Relaxed structures: BaInTeO6

One point defect at a time was put into BaInTeO6: O vacancy; In interstitial; Ba interstitial. The perfect cell has 27 atoms. Its lattice was held, and the atoms relaxed.

BaInTeO6 (P312), relaxed in PBEsol (our DFT code):
{"group": "P312", "cell": {"a": 5.472, "c": 5.604}, "sites": [["Ba", "1a", 0, 0, 0], ["In", "1d", "1/3", "2/3", 0.5], ["O", "6l", 0.3944, 0.0296, 0.7], ["Te", "1f", "2/3", "1/3", 0.5]]}

BaInTeO6 (P312), relaxed in optPBE-vdW (VASP):
{"group": "P312", "cell": {"a": 5.56, "c": 5.64}, "sites": [["Ba", "1a", 0, 0, 0], ["In", "1d", "1/3", "2/3", 0.5], ["O", "6l", 0.3957, 0.0303, 0.701], ["Te", "1f", "2/3", "1/3", 0.5]]}

A neutral O vacancy in BaInTeO6 (P312), 27-atom cell, relaxed in PBEsol (our DFT code):
26
Lattice="-2.7361 -4.7391 5.6042 5.4722 0 5.6042 -2.7361 4.7391 5.6042" pbc="T T T"
O -1.183 1.73 3.911
O -0.925 -1.876 4.008
Ba -0.22 0.05 5.62
O -1.53 -2.81 7.138
O 1.046 -1.76 7.121
O 1.204 1.653 7.168
O 3.502 0.143 7.275
O -1.993 0.155 7.416
O -1.867 2.894 7.366
Te 0.054 -2.913 8.203
Te 2.752 1.564 8.348
In 0.022 2.948 8.311
In -2.777 -1.573 8.427
In 2.822 -1.559 8.395
Te -2.733 1.571 8.521
O 1.517 -3 9.435
O 2.047 0.137 9.477
O 1.8 2.873 9.454
O -0.992 -2.148 9.598
O -1.139 1.789 9.63
O -3.304 0.114 9.659
Ba -5.426 0.014 11.181
Ba 0.024 -0.02 11.214
O 0.91 -1.841 12.868
O 1.164 1.622 12.987
O -2.325 0.104 13.121

A neutral O vacancy in BaInTeO6 (P312), 27-atom cell, relaxed in optPBE-vdW (VASP):
26
Lattice="-2.78 -4.8152 5.6404 5.5601 0 5.6404 -2.78 4.8152 5.6404" pbc="T T T"
O -1.208 1.756 3.936
O -0.945 -1.914 4.033
Ba -0.178 0.055 5.637
O -1.552 -2.862 7.183
O 1.057 -1.799 7.17
O 1.223 1.7 7.212
O 3.536 0.147 7.306
O -1.896 2.943 7.411
O -2.007 0.163 7.464
Te 0.052 -2.968 8.262
In 2.865 -1.586 8.447
Te 2.793 1.59 8.401
In 0.021 3.007 8.374
In -2.821 -1.597 8.475
Te -2.773 1.597 8.572
O 1.536 -3.047 9.507
O 2.076 0.141 9.538
O 1.831 2.918 9.526
O -1.018 -2.208 9.677
O -3.34 0.117 9.727
O -1.167 1.839 9.707
Ba -5.514 0.015 11.25
Ba -0.004 -0.028 11.288
O 0.925 -1.876 12.946
O 1.19 1.645 13.064
O -2.352 0.109 13.197

A neutral O vacancy in BaInTeO6 (P312), 27-atom cell, relaxed in r2SCAN (our DFT code):
26
Lattice="-2.7373 -4.7412 5.6542 5.4747 0 5.6542 -2.7373 4.7412 5.6542" pbc="T T T"
O -1.188 1.729 3.921
O -0.927 -1.89 4.024
Ba -0.207 0.046 5.661
O -1.513 -2.78 7.203
O 1.054 -1.777 7.198
O 1.211 1.661 7.252
O 3.495 0.147 7.355
O -1.986 0.163 7.506
O -1.869 2.885 7.452
Te 0.052 -2.909 8.277
Te 2.754 1.564 8.421
In 0.022 2.949 8.393
In -2.78 -1.573 8.495
In 2.825 -1.562 8.467
Te -2.732 1.57 8.597
O 1.509 -2.989 9.501
O 2.052 0.141 9.538
O 1.806 2.866 9.521
O -1.003 -2.174 9.667
O -3.294 0.117 9.726
O -1.149 1.799 9.703
Ba -5.423 0.027 11.283
Ba 0.008 -0.027 11.313
O 0.909 -1.852 12.997
O 1.175 1.619 13.12
O -2.355 0.11 13.273

A neutral In interstitial in BaInTeO6 (P312), 27-atom cell, relaxed in PBEsol (our DFT code):
{"group": "R32", "cell": {"a": 9.478, "c": 16.813}, "sites": [["Ba", "9e", 0, 0.37, 0.5], ["In", "3b", 0, 0, 0.5], ["In", "9d", 0, 0.6697, 0], ["O", "18f", 0.0728, 0.8798, 0.2656], ["O", "18f", 0.0765, 0.8854, 0.9331], ["O", "18f", 0.0848, 0.8993, 0.5945], ["Te", "3a", 0, 0, 0], ["Te", "6c", 0, 0, 0.3271]]}

A neutral In interstitial in BaInTeO6 (P312), 27-atom cell, relaxed in optPBE-vdW (VASP):
{"group": "R32", "cell": {"a": 9.63, "c": 16.921}, "sites": [["Ba", "9d", 0, 0.3698, 0], ["In", "3a", 0, 0, 0], ["In", "9e", 0, 0.6702, 0.5], ["O", "18f", 0.0709, 0.8784, 0.7644], ["O", "18f", 0.0755, 0.8852, 0.4328], ["O", "18f", 0.0858, 0.9007, 0.0951], ["Te", "3b", 0, 0, 0.5], ["Te", "6c", 0, 0, 0.1741]]}

A neutral In interstitial in BaInTeO6 (P312), 27-atom cell, relaxed in r2SCAN (our DFT code):
{"group": "R32", "cell": {"a": 9.482, "c": 16.963}, "sites": [["Ba", "9e", 0, 0.3711, 0.5], ["In", "3b", 0, 0, 0.5], ["In", "9d", 0, 0.6698, 0], ["O", "18f", 0.0728, 0.881, 0.2677], ["O", "18f", 0.0762, 0.8858, 0.9343], ["O", "18f", 0.0823, 0.8981, 0.5942], ["Te", "3a", 0, 0, 0], ["Te", "6c", 0, 0, 0.3284]]}

A neutral Ba interstitial in BaInTeO6 (P312), 27-atom cell, relaxed in PBEsol (our DFT code):
{"group": "R32", "cell": {"a": 9.478, "c": 16.813}, "sites": [["Ba", "3b", 0, 0, 0.5], ["Ba", "9e", 0, 0.6261, 0.5], ["In", "3a", 0, 0, 0], ["In", "6c", 0, 0, 0.3097], ["O", "18f", 0.0614, 0.2119, 0.9299], ["O", "18f", 0.083, 0.2347, 0.2575], ["O", "18f", 0.0897, 0.2156, 0.6113], ["Te", "9d", 0, 0.3341, 0]]}

A neutral Ba interstitial in BaInTeO6 (P312), 27-atom cell, relaxed in optPBE-vdW (VASP):
{"group": "R32", "cell": {"a": 9.63, "c": 16.921}, "sites": [["Ba", "3b", 0, 0, 0.5], ["Ba", "9e", 0, 0.6267, 0.5], ["In", "3a", 0, 0, 0], ["In", "6c", 0, 0, 0.3081], ["O", "18f", 0.0595, 0.2109, 0.9292], ["O", "18f", 0.0823, 0.2356, 0.2568], ["O", "18f", 0.091, 0.2161, 0.6121], ["Te", "9d", 0, 0.3334, 0]]}

A neutral Ba interstitial in BaInTeO6 (P312), 27-atom cell, relaxed in r2SCAN (our DFT code):
{"group": "R32", "cell": {"a": 9.482, "c": 16.963}, "sites": [["Ba", "3b", 0, 0, 0.5], ["Ba", "9e", 0, 0.625, 0.5], ["In", "3a", 0, 0, 0], ["In", "6c", 0, 0, 0.3101], ["O", "18f", 0.0604, 0.2118, 0.9309], ["O", "18f", 0.0819, 0.2348, 0.2586], ["O", "18f", 0.0892, 0.2159, 0.6124], ["Te", "9d", 0, 0.334, 0]]}
